Relaxed structures: SnO2

Shear strain was applied to SnO2 between [100] and [001]. The strain is the decrease of the right angle between them, in hundredths of a radian. Only the atoms relaxed in the strained cells.

SnO2 (P42/mnm), +0.75% shear strain between [100] and [001], relaxed in PBE (Quantum ESPRESSO):
{"group": "P2_1/c", "cell": {"a": 3.239, "b": 4.829, "c": 5.794, "beta": 123.56}, "sites": [["O", "4e", 0.3074, 0.6934, 0.8066], ["Sn", "2c", 0, 0, 0.5]]}

SnO2 (P42/mnm), +1.5% shear strain between [100] and [001], relaxed in PBE (Quantum ESPRESSO):
{"group": "P2_1/c", "cell": {"a": 3.239, "b": 4.829, "c": 5.774, "beta": 123.26}, "sites": [["O", "4e", 0.3083, 0.6934, 0.8065], ["Sn", "2c", 0, 0, 0.5]]}

SnO2 (P42/mnm), +2.25% shear strain between [100] and [001], relaxed in PBE (Quantum ESPRESSO):
{"group": "P2_1/c", "cell": {"a": 3.239, "b": 4.829, "c": 5.754, "beta": 122.96}, "sites": [["O", "4e", 0.309, 0.6933, 0.8064], ["Sn", "2c", 0, 0, 0.5]]}
